Crystal record: WReSSe3 (Pmn21)

The starting structure is that of WSe2 (P6_3/mmc), with 1/2 of the W replaced by Re and 1/4 of the Se replaced by S in one ordered arrangement.

The geometry is from r2SCAN+D3(BJ) (our DFT code, 500 eV cutoff) under symmetry constraints. Single-point runs followed with the hybrid HSE06+D3(BJ) (our DFT code). Values from rVV10 (our DFT code) follow a separate relaxation.

Computing times, on virtual CPUs of a shared AMD EPYC server
Method | k-points | One run
r2SCAN+D3(BJ) (our DFT code) | 10×6×3 | 3.9 min on 1 CPU
r2SCAN+D3(BJ) (GPAW) | 10×6×3 | not given
rVV10 (our DFT code) | 10×6×3 | 3.4 min on 1 CPU
TM (VASP) | 10×6×3 | not given
r2SCAN+rVV10+SOC (our DFT code) | 10×6×3 | 2.3 min on 4 CPUs
HSE06+D3(BJ) (our DFT code) | 10×6×3 | 5.4 min on 8 CPUs
HSE03+SOC (our DFT code) | 10×6×3 | 14 min on 16 CPUs
One run is the wall time to compute the 12-atom cell from scratch, at fixed geometry with those k-points, plus any analysis of its bands, orbitals and charges, which differs between methods.

The formation energy's elemental references include the S8 molecule. HSE06+D3(BJ) tends to make a metal's bands too wide and its moments too large, so a GGA is often nearer to measurement. The density of states is a broadened average over interpolated bands, and can be 20% or more from the value at the Fermi level itself. The k-mesh alone can make changes of about 3% in the density of states, so its trend here is hardly resolved.

{"space_group": "Pmn21 (No. 31)", "abc_angstrom": [3.222, 5.611, 12.932], "angles": [90, 90, 90], "sites": [["S", "2a", 0, 0.4322, 0.6242], ["Se", "2a", 0, 0.0818, 0.3718], ["Se", "2a", 0, 0.4293, 0.8874], ["Se", "2a", 0, 0.0809, 0.1223], ["W", "2a", 0, 0.1174, 0.7474], ["Re", "2a", 0, 0.4335, 0.2469]]}

At 0 K, rVV10 finds no imaginary vibration at the zone centre.

Property | Method and value
Formation energy (eV/atom) | r2SCAN+D3(BJ) gives −0.453, rVV10 gives −0.335
Volume per atom (Å³) | r2SCAN+D3(BJ) gives 19.48, rVV10 gives 20.34
Bulk modulus (GPa) | rVV10 gives 52
Density of states within 0.4 eV of E_F (states/eV per atom) | r2SCAN+D3(BJ) gives 0.45, HSE06+D3(BJ) gives 0.37, rVV10 gives 0.48
Shear modulus (GPa) | rVV10 gives 29

It has no band gap in r2SCAN+D3(BJ), and the states at the Fermi level are mainly Re d and W d. It has none in HSE06+D3(BJ) or HSE03+SOC either.